Crystal record: Gd2Pt3Pd4In16 (Cmmm)

The starting structure is that of Tb2Pt7In16 (Cmmm), with Tb replaced by Gd, and the Pt on one of its sites replaced by Pd.

Method
VASP relaxed the atoms and the lattice in PBE+U, with PBE PAW potentials (Pd, In_d, Gd, Pt), a 520 eV cutoff, Gaussian smearing of 0.1 eV, U = 6 eV on Gd f and 3×3×6 k-points along the computed cell's own vectors. The spins are collinear and spin–orbit coupling is left out, so no moment has an orbital part. An atom's moment is the part within a sphere round it, so the atoms' moments needn't add up to the cell's. In a test, a search of spin orders like the one below ended with antiparallel spins for three in four known antiferromagnets, and with parallel ones for seven in eight ferromagnets.

Computing times, on virtual CPUs of a shared server
Method | k-points | Work | Runs | Total CPU time
PBE+U (VASP) | 3×3×6 | 1 cell of 25 atoms, relaxed | 4 | 19 h
A total includes any relaxation, mostly from another method's geometry, and further runs for band edges, spin states, other properties or references, whose cells and meshes can differ.

The PBE+U formation energy is against the pure elements, each relaxed by the same method, and has no fitted corrections. In a test on known compounds, such values lay typically 0.05 eV per atom from measured enthalpies, and over 0.18 in one case of ten. It doesn't show whether the crystal is stable against other compounds.

Structure
The crystal is orthorhombic, Cmmm (No. 65), with a = 12.252 Å, b = 20.377 Å, c = 4.521 Å. These and the sites are of the conventional cell, and the computed one has 25 atoms.

Element | Site | Position | Spin moment in PBE+U (μB)
Pd | 8p | 0.2250, 0.1095, 0 | −0.01
In | 8p | 0.1341, 0.2764, 0 | 0.00
In | 4g | 0.3687, 0, 0 | −0.01
In | 8q | 0.3697, 0.1137, 1/2 | 0.00
In | 8q | 0.1248, 0.1614, 1/2 | 0.00
In | 4i | 0, 0.0736, 0 | 0.01
Gd | 4h | 0.1695, 0, 1/2 | 6.95
Pt | 4j | 0, 0.2743, 1/2 | −0.01
Pt | 2c | 0, 1/2, 1/2 | −0.01

Results
Property | Method and value
Net spin moment of the 25-atom cell | PBE+U gives 14.55 μB
Formation energy | PBE+U gives −0.478 eV/atom
Volume | PBE+U gives 22.58 Å³ per atom

In PBE+U the state given has parallel spins, and no gap or one of under 0.1 eV. Its spins started with sizes of 7 μB on Gd. The crystal was first relaxed from a start with parallel spins, and one other pattern of signs was then tried at that geometry. The first state is the one given. The other had antiparallel spins that cancel, and lay 4 meV per atom of Gd above it. So small a difference leaves the true order open. The relaxation kept the symmetry of the atoms and their starting spins. Any distortions of under 0.02 Å were then averaged out.